Computed properties of Ca2LaInS4 (P2/m)

This crystal was built from Ca2LaInSe4 (P2/m) by replacing Se by S.

Method
Structure relaxed by r2SCAN in the program VASP. Relaxed separately: the hybrid HSE06 (VASP), PBEsol (VASP) and the machine-learned potential MACE-MPA-0+D3(BJ).

Computing times, on virtual CPUs of a shared Intel Xeon server
Method | k-points | One run
r2SCAN (VASP) | 4×6×4 | 3.5 min on 2 CPUs
PBEsol (VASP) | 4×6×4 | 3.1 min on 1 CPU
MS1 (VASP) | 4×6×4 | 3.5 min on 2 CPUs
r2SCAN0 (VASP) | 2×4×2 | 3.1 min on 16 CPUs
HSE06 (VASP) | 2×4×2 | 1.9 min on 16 CPUs
MACE-MPA-0+D3(BJ) | n/a | under 1 s on 1 CPU
One run is the wall time to compute the 8-atom cell from scratch, at fixed geometry with those k-points, plus any analysis of its bands, orbitals and charges, which differs between methods. Semilocal runs correct the energies, forces and stresses of r2SCAN0 (VASP) and HSE06 (VASP) for a coarse k-mesh, and a single run's time leaves them out.

The formation energy's elemental references include the S8 molecule. The HSE06 k-mesh is coarse, which can put its gap about 0.1 eV off.

Structure
The crystal is monoclinic (P2/m). Its primitive cell in POSCAR format:
Ca2LaInS4
1.0
7.1313 0 0.0201
0 4.1595 0
-2.3298 0 6.9089
Ca S In La
2 4 1 1
Direct
0 0 0
0 0.5 0.5
0.2417 0 0.7597
0.7583 0 0.2403
0.2313 0.5 0.2245
0.7687 0.5 0.7755
0.5 0 0.5
0.5 0.5 0

Ca has 6 S at 2.82 to 2.98 Å; La has 6 S at 2.89 to 2.96 Å; In has 6 S at 3.03 to 3.10 Å.

Properties
Property | r2SCAN | HSE06 | PBEsol | MACE-MPA-0+D3(BJ)
Band gap (eV) | 0.06 | 0.45 | 0.00 | n/a
Formation energy (eV/atom) | −1.971 | −1.846 | −1.739 | −1.835
Volume per atom (Å³) | 25.64 | 25.63 | 24.53 | 24.43
Bulk modulus (GPa) | 52 | n/a | 52 | 40
Harmonic-mean electron mass (m_e) | n/a | 0.517 | n/a | n/a
Harmonic-mean hole mass (m_e) | n/a | 0.49 | n/a | n/a
Shear modulus (GPa) | 26 | n/a | 25 | 25

r2SCAN0 typically makes a semiconductor's gap 0.7 eV too wide. The hybrid r2SCAN0 in the program VASP disagrees on the band gap, giving 1.21 eV.

Stability
At 0 K, PBEsol finds no imaginary vibration at the zone centre.